Relaxed structures: SrNbNO2

Hydrostatic pressure was applied to SrNbNO2. The atoms and the lattice relaxed at each pressure.

SrNbNO2 (Ima2), relaxed in HSE06 (VASP):
{"group": "Ima2", "cell": {"a": 7.956, "b": 5.759, "c": 5.824}, "sites": [["N", "4b", 0.25, 0.7238, 0.7384], ["Nb", "4b", 0.25, 0.5136, 0.5034], ["O", "4a", 0, 0, 0.9547], ["O", "4b", 0.25, 0.2239, 0.6735], ["Sr", "4a", 0, 0, 0.5028]]}

SrNbNO2 (Ima2), at 5 GPa, relaxed in HSE06 (VASP):
{"group": "Ima2", "cell": {"a": 7.919, "b": 5.69, "c": 5.727}, "sites": [["N", "4b", 0.25, 0.2227, 0.7417], ["Nb", "4b", 0.25, 0.0123, 0.5006], ["O", "4a", 0, 0, 0.457], ["O", "4b", 0.25, 0.7188, 0.6758], ["Sr", "4a", 0, 0, 0.9976]]}

SrNbNO2 (Ima2), at 5 GPa, relaxed in PBEsol (VASP):
{"group": "Ima2", "cell": {"a": 7.935, "b": 5.668, "c": 5.684}, "sites": [["N", "4b", 0.25, 0.72, 0.7486], ["Nb", "4b", 0.25, 0.5115, 0.4968], ["O", "4a", 0, 0, 0.9595], ["O", "4b", 0.25, 0.2118, 0.6731], ["Sr", "4a", 0, 0, 0.4948]]}

SrNbNO2 (Ima2), at 5 GPa, relaxed in r2SCAN (VASP):
{"group": "Ima2", "cell": {"a": 7.965, "b": 5.702, "c": 5.733}, "sites": [["N", "4b", 0.25, 0.2214, 0.7449], ["Nb", "4b", 0.25, 0.0124, 0.4992], ["O", "4a", 0, 0, 0.458], ["O", "4b", 0.25, 0.7162, 0.6745], ["Sr", "4a", 0, 0, 0.9962]]}

SrNbNO2 (Ima2), at 10 GPa, relaxed in HSE06 (VASP):
{"group": "Ima2", "cell": {"a": 7.884, "b": 5.633, "c": 5.652}, "sites": [["N", "4b", 0.25, 0.221, 0.7453], ["Nb", "4b", 0.25, 0.0116, 0.4983], ["O", "4a", 0, 0, 0.4592], ["O", "4b", 0.25, 0.7144, 0.6761], ["Sr", "4a", 0, 0, 0.9939]]}

SrNbNO2 (Ima2), at 10 GPa, relaxed in PBEsol (VASP):
{"group": "Ima2", "cell": {"a": 7.902, "b": 5.612, "c": 5.614}, "sites": [["N", "4b", 0.25, 0.217, 0.753], ["Nb", "4b", 0.25, 0.0108, 0.4948], ["O", "4a", 0, 0, 0.4617], ["O", "4b", 0.25, 0.7071, 0.6721], ["Sr", "4a", 0, 0, 0.9912]]}

SrNbNO2 (Ima2), at 10 GPa, relaxed in r2SCAN (VASP):
{"group": "Ima2", "cell": {"a": 7.929, "b": 5.646, "c": 5.661}, "sites": [["N", "4b", 0.25, 0.2193, 0.7487], ["Nb", "4b", 0.25, 0.0116, 0.497], ["O", "4a", 0, 0, 0.4602], ["O", "4b", 0.25, 0.7118, 0.6743], ["Sr", "4a", 0, 0, 0.9927]]}

SrNbNO2 (Ima2), at 15 GPa, relaxed in HSE06 (VASP):
{"group": "Ima2", "cell": {"a": 7.852, "b": 5.584, "c": 5.591}, "sites": [["N", "4b", 0.25, 0.2188, 0.749], ["Nb", "4b", 0.25, 0.011, 0.4966], ["O", "4a", 0, 0, 0.4609], ["O", "4b", 0.25, 0.7103, 0.675], ["Sr", "4a", 0, 0, 0.9912]]}

SrNbNO2 (Ima2), at 15 GPa, relaxed in PBEsol (VASP):
{"group": "Ima2", "cell": {"a": 7.871, "b": 5.561, "c": 5.554}, "sites": [["N", "4b", 0.25, 0.2137, 0.7426], ["Nb", "4b", 0.25, 0.0102, 0.007], ["O", "4a", 0, 0, 0.0365], ["O", "4b", 0.25, 0.7028, 0.8298], ["Sr", "4a", 0, 0, 0.5114]]}

SrNbNO2 (Ima2), at 15 GPa, relaxed in r2SCAN (VASP):
{"group": "Ima2", "cell": {"a": 7.897, "b": 5.596, "c": 5.6}, "sites": [["N", "4b", 0.25, 0.2168, 0.7525], ["Nb", "4b", 0.25, 0.011, 0.4953], ["O", "4a", 0, 0, 0.462], ["O", "4b", 0.25, 0.7077, 0.673], ["Sr", "4a", 0, 0, 0.9901]]}
